Computed properties of RbLiTeBr6 (P312)

RbLiTeBr6 was derived from RbLiTeCl6 (P312) by replacing Cl by Br.

We optimised the atoms and lattice with plane-wave r2SCAN in our DFT code, keeping the symmetry. For comparison we relaxed it with the hybrid HSE06 (VASP) and PBEsol (our DFT code).

Computing times, on virtual CPUs of a shared AMD EPYC server
Method | k-points | One run
r2SCAN (our DFT code) | 5×5×4 | 77 s on 1 CPU
PBEsol (our DFT code) | 5×5×4 | 26 s on 1 CPU
HISS (our DFT code) | 3×3×2 | 94 s on 1 CPU
HSE06 (VASP) | 3×3×2 | not given
One run is the wall time to compute the 9-atom cell from scratch, at fixed geometry with those k-points, plus any analysis of its bands, orbitals and charges, which differs between methods. Semilocal runs correct the energies, forces and stresses of HISS (our DFT code) and HSE06 (VASP) for a coarse k-mesh, and a single run's time leaves them out.

Spin-orbit coupling is left out of the properties listed below, though the crystal holds Te. The formation energy's elemental references include the Br2 molecule. The HSE06 k-mesh is coarse, which can put its gap about 0.05 eV off.

data_RbLiTeBr6
_symmetry_space_group_name_H-M 'P312'
_symmetry_Int_Tables_number 149
_cell_length_a 7.046
_cell_length_b 7.046
_cell_length_c 7.7
_cell_angle_alpha 90
_cell_angle_beta 90
_cell_angle_gamma 120
loop_
_atom_site_label
_atom_site_fract_x
_atom_site_fract_y
_atom_site_fract_z
Li1 0.3333 0.6667 0.5
Br1 0.634 0.0015 0.2965
Rb1 0 0 0
Te1 0.6667 0.3333 0.5

At 0 K, r2SCAN finds no imaginary vibration at the zone centre, though local-orbital PBEsol+D3 in the program SIESTA finds a vibration that is very soft or unstable.

Property | r2SCAN | HSE06 | PBEsol
Band gap (eV) | 2.84 | 3.36 | 2.59
Formation energy (eV/atom) | −1.188 | −1.067 | −1.099
Volume per atom (Å³) | 36.78 | 37.46 | 35.69
Mean static permittivity | 8.8 | n/a | 8.7
Bulk modulus (GPa) | n/a | n/a | 11

In r2SCAN the gap is nearly direct; the valence edge is mainly Br p; the conduction edge is mainly Te p and Br p. Local-orbital PBEsol+D3 in the program SIESTA disagrees on the volume per atom, giving 32.87 Å³. r2SCAN-L in the program VASP has no result, as it failed a test of convergence.